Relaxed structures: ScTaB4

In ScTaB4, one Sc atom in 4 was replaced by Ti, Zr or Hf. All runs used one cell of 24 atoms, in which the atoms and the lattice relaxed.

Ti substituting for Sc in ScTaB4 (Pmmm), 1 in 4, relaxed in PBE (VASP):
{"group": "Fmmm", "cell": {"a": 6.73, "b": 10.73, "c": 12.364}, "sites": [["B", "16k", 0.25, 0.1668, 0.25], ["B", "16o", 0.2486, 0.1661, 0.5], ["B", "32p", 0.2479, 0.0834, 0.3756], ["Sc", "4a", 0, 0, 0], ["Sc", "8i", 0, 0, 0.25], ["Ta", "16m", 0, 0.2499, 0.1242], ["Ti", "4b", 0, 0, 0.5]]}

Zr substituting for Sc in ScTaB4 (Pmmm), 1 in 4, relaxed in PBE (VASP):
{"group": "Fmmm", "cell": {"a": 6.812, "b": 10.786, "c": 12.424}, "sites": [["B", "16k", 0.25, 0.1671, 0.25], ["B", "16o", 0.2477, 0.1674, 0], ["B", "32p", 0.248, 0.0843, 0.1255], ["Sc", "4a", 0, 0, 0], ["Sc", "8i", 0, 0, 0.2501], ["Ta", "16m", 0, 0.2499, 0.125], ["Zr", "4b", 0, 0, 0.5]]}

Hf substituting for Sc in ScTaB4 (Pmmm), 1 in 4, relaxed in PBE (VASP):
{"group": "Fmmm", "cell": {"a": 6.798, "b": 10.771, "c": 12.411}, "sites": [["B", "16k", 0.25, 0.1671, 0.25], ["B", "16o", 0.2485, 0.1671, 0], ["B", "32p", 0.2491, 0.0841, 0.1253], ["Hf", "4b", 0, 0, 0.5], ["Sc", "4a", 0, 0, 0], ["Sc", "8i", 0, 0, 0.2499], ["Ta", "16m", 0, 0.2499, 0.1249]]}
